Crystal record: ReWS4 (Pm)

ReWS4 was modelled from MoS2 (R3m) by replacing Mo by W, then replacing 50% of the W by Re in an ordered pattern.

Method
The geometry is from PBE+D3(BJ) (VASP, 450 eV cutoff) under symmetry constraints.

Computing times, on virtual CPUs of a shared server
Method | k-points | One run
PBE+D3(BJ) (VASP) | 7×12×6 | not given
MS2 (GPAW) | 7×12×6 | 4.8 min on 8 CPUs
One run is the wall time to compute the 6-atom cell from scratch, at fixed geometry with those k-points, plus any analysis of its bands, orbitals and charges, which differs between methods.

The density of states is a broadened average over interpolated bands, and can be 20% or more from the value at the Fermi level itself. The formation energy's elemental references include the S8 molecule.

Structure
data_ReWS4
_symmetry_space_group_name_H-M 'Pm'
_symmetry_Int_Tables_number 6
_cell_length_a 5.454
_cell_length_b 3.129
_cell_length_c 6.296
_cell_angle_alpha 90
_cell_angle_beta 106.69
_cell_angle_gamma 90
loop_
_atom_site_label
_atom_site_fract_x
_atom_site_fract_y
_atom_site_fract_z
S1 0.576 0 0.7295
S2 0.0847 0.5 0.7477
S3 0.7566 0 0.2718
S4 0.2512 0.5 0.2535
Re1 0.9823 0 0.0002
W1 0.5173 0.5 0.0013

Properties
Formation energy (eV/atom): PBE+D3(BJ) gives −0.665
Volume per atom (Å³): PBE+D3(BJ) gives 17.15
Density of states at E_F (states/eV per atom): PBE+D3(BJ) gives 0.45

It has no band gap in PBE+D3(BJ), and the states at the Fermi level are mainly Re d, S p and W d.